Relaxed structures: Mg3Y2Sc

In Mg3Y2Sc, every Sc atom was replaced by Zr or Hf. Each began in the structure of Mg3Y2Sc, and the atoms and the lattice relaxed within its symmetry.

Mg3Y2Sc (P4/mmm), relaxed in r2SCAN (our DFT code):
{"group": "P4/mmm", "cell": {"a": 3.743, "c": 11.246}, "sites": [["Mg", "1d", 0.5, 0.5, 0.5], ["Mg", "2h", 0.5, 0.5, 0.1509], ["Sc", "1a", 0, 0, 0], ["Y", "2g", 0, 0, 0.3268]]}

Mg3Y2Sc (P4/mmm), relaxed in PBEsol (our DFT code):
{"group": "P4/mmm", "cell": {"a": 3.699, "c": 11.083}, "sites": [["Mg", "1d", 0.5, 0.5, 0.5], ["Mg", "2h", 0.5, 0.5, 0.1519], ["Sc", "1a", 0, 0, 0], ["Y", "2g", 0, 0, 0.3271]]}

Mg3Y2Sc (P4/mmm), relaxed in LDA (GPAW):
{"group": "P4/mmm", "cell": {"a": 3.641, "c": 10.954}, "sites": [["Mg", "1d", 0.5, 0.5, 0.5], ["Mg", "2h", 0.5, 0.5, 0.1514], ["Sc", "1a", 0, 0, 0], ["Y", "2g", 0, 0, 0.3266]]}

Mg3Y2Sc (P4/mmm), relaxed in mBEEF (VASP):
{"group": "P4/mmm", "cell": {"a": 3.733, "c": 11.206}, "sites": [["Mg", "1d", 0.5, 0.5, 0.5], ["Mg", "2h", 0.5, 0.5, 0.1519], ["Sc", "1a", 0, 0, 0], ["Y", "2g", 0, 0, 0.3275]]}

Mg3Y2Sc (P4/mmm), relaxed in WC (SIESTA):
{"group": "P4/mmm", "cell": {"a": 3.691, "c": 11.125}, "sites": [["Mg", "1d", 0.5, 0.5, 0.5], ["Mg", "2h", 0.5, 0.5, 0.1513], ["Sc", "1a", 0, 0, 0], ["Y", "2g", 0, 0, 0.327]]}

Mg3Y2Zr (P4/mmm), relaxed in PBEsol (our DFT code):
{"group": "P4/mmm", "cell": {"a": 3.622, "c": 11.258}, "sites": [["Mg", "1d", 0.5, 0.5, 0.5], ["Mg", "2h", 0.5, 0.5, 0.1481], ["Y", "2g", 0, 0, 0.3203], ["Zr", "1a", 0, 0, 0]]}

Mg3Y2Zr (P4/mmm), relaxed in LDA (GPAW):
{"group": "P4/mmm", "cell": {"a": 3.586, "c": 11.024}, "sites": [["Mg", "1d", 0.5, 0.5, 0.5], ["Mg", "2h", 0.5, 0.5, 0.149], ["Y", "2g", 0, 0, 0.322], ["Zr", "1a", 0, 0, 0]]}

Mg3Y2Zr (P4/mmm), relaxed in mBEEF (VASP):
{"group": "P4/mmm", "cell": {"a": 3.656, "c": 11.405}, "sites": [["Mg", "1d", 0.5, 0.5, 0.5], ["Mg", "2h", 0.5, 0.5, 0.1464], ["Y", "2g", 0, 0, 0.3191], ["Zr", "1a", 0, 0, 0]]}

Mg3Y2Hf (P4/mmm), relaxed in LDA (GPAW):
{"group": "P4/mmm", "cell": {"a": 3.56, "c": 11.082}, "sites": [["Hf", "1a", 0, 0, 0], ["Mg", "1d", 0.5, 0.5, 0.5], ["Mg", "2h", 0.5, 0.5, 0.1471], ["Y", "2g", 0, 0, 0.3204]]}

Mg3Y2Hf (P4/mmm), relaxed in mBEEF (VASP):
{"group": "P4/mmm", "cell": {"a": 3.631, "c": 11.384}, "sites": [["Hf", "1a", 0, 0, 0], ["Mg", "1d", 0.5, 0.5, 0.5], ["Mg", "2h", 0.5, 0.5, 0.1435], ["Y", "2g", 0, 0, 0.3176]]}

Mg3Y2Hf (P4/mmm), relaxed in WC (SIESTA):
{"group": "P4/mmm", "cell": {"a": 3.587, "c": 11.378}, "sites": [["Hf", "1a", 0, 0, 0], ["Mg", "1d", 0.5, 0.5, 0.5], ["Mg", "2h", 0.5, 0.5, 0.1457], ["Y", "2g", 0, 0, 0.3184]]}
